Relaxed structures: Hg2SSe

Biaxial strain was applied to Hg2SSe in the (0001) plane. Positive strain is tensile. The atoms and the rest of the lattice relaxed, so that the only stress is the imposed one.

Hg2SSe (P3m1), -2.4% biaxial strain in the (0001) plane, relaxed in PBE (ABINIT):
{"group": "P3m1", "cell": {"a": 4.224, "c": 21.677}, "sites": [["Hg", "1a", 0, 0, 0.008], ["Hg", "1a", 0, 0, 0.5003], ["Hg", "1b", "1/3", "2/3", 0.3411], ["Hg", "1b", "1/3", "2/3", 0.6603], ["Hg", "1c", "2/3", "1/3", 0.1675], ["Hg", "1c", "2/3", "1/3", 0.8344], ["S", "1a", 0, 0, 0.1262], ["S", "1a", 0, 0, 0.6197], ["S", "1b", "1/3", "2/3", 0.4593], ["Se", "1b", "1/3", "2/3", 0.7845], ["Se", "1c", "2/3", "1/3", 0.2912], ["Se", "1c", "2/3", "1/3", 0.9575]]}

Hg2SSe (P3m1), -1.2% biaxial strain in the (0001) plane, relaxed in PBE (ABINIT):
{"group": "P3m1", "cell": {"a": 4.276, "c": 21.458}, "sites": [["Hg", "1a", 0, 0, 0.007], ["Hg", "1a", 0, 0, 0.4994], ["Hg", "1b", "1/3", "2/3", 0.3402], ["Hg", "1b", "1/3", "2/3", 0.6594], ["Hg", "1c", "2/3", "1/3", 0.1665], ["Hg", "1c", "2/3", "1/3", 0.8335], ["S", "1a", 0, 0, 0.127], ["S", "1a", 0, 0, 0.6206], ["S", "1b", "1/3", "2/3", 0.4602], ["Se", "1b", "1/3", "2/3", 0.7855], ["Se", "1c", "2/3", "1/3", 0.2921], ["Se", "1c", "2/3", "1/3", 0.9585]]}

Hg2SSe (P3m1), +1.2% biaxial strain in the (0001) plane, relaxed in PBE (ABINIT):
{"group": "P3m1", "cell": {"a": 4.38, "c": 21.046}, "sites": [["Hg", "1a", 0, 0, 0.0051], ["Hg", "1a", 0, 0, 0.498], ["Hg", "1b", "1/3", "2/3", 0.3384], ["Hg", "1b", "1/3", "2/3", 0.658], ["Hg", "1c", "2/3", "1/3", 0.165], ["Hg", "1c", "2/3", "1/3", 0.8316], ["S", "1a", 0, 0, 0.1286], ["S", "1a", 0, 0, 0.6222], ["S", "1b", "1/3", "2/3", 0.4618], ["Se", "1b", "1/3", "2/3", 0.7873], ["Se", "1c", "2/3", "1/3", 0.2939], ["Se", "1c", "2/3", "1/3", 0.9602]]}

Hg2SSe (P3m1), +2.4% biaxial strain in the (0001) plane, relaxed in PBE (ABINIT):
{"group": "P3m1", "cell": {"a": 4.432, "c": 20.852}, "sites": [["Hg", "1a", 0, 0, 0.0044], ["Hg", "1a", 0, 0, 0.4974], ["Hg", "1b", "1/3", "2/3", 0.3376], ["Hg", "1b", "1/3", "2/3", 0.6574], ["Hg", "1c", "2/3", "1/3", 0.1644], ["Hg", "1c", "2/3", "1/3", 0.8309], ["S", "1a", 0, 0, 0.1291], ["S", "1a", 0, 0, 0.6228], ["S", "1b", "1/3", "2/3", 0.4624], ["Se", "1b", "1/3", "2/3", 0.7881], ["Se", "1c", "2/3", "1/3", 0.2946], ["Se", "1c", "2/3", "1/3", 0.9609]]}

Hg2SSe (P3m1), +2.4% biaxial strain in the (0001) plane, other dimensions held, relaxed in PBE (ABINIT):
{"group": "P3m1", "cell": {"a": 4.432, "c": 21.245}, "sites": [["Hg", "1a", 0, 0, 0.005], ["Hg", "1a", 0, 0, 0.4982], ["Hg", "1b", "1/3", "2/3", 0.3382], ["Hg", "1b", "1/3", "2/3", 0.6583], ["Hg", "1c", "2/3", "1/3", 0.1652], ["Hg", "1c", "2/3", "1/3", 0.8317], ["S", "1a", 0, 0, 0.1282], ["S", "1a", 0, 0, 0.6221], ["S", "1b", "1/3", "2/3", 0.4615], ["Se", "1b", "1/3", "2/3", 0.7876], ["Se", "1c", "2/3", "1/3", 0.2939], ["Se", "1c", "2/3", "1/3", 0.9602]]}
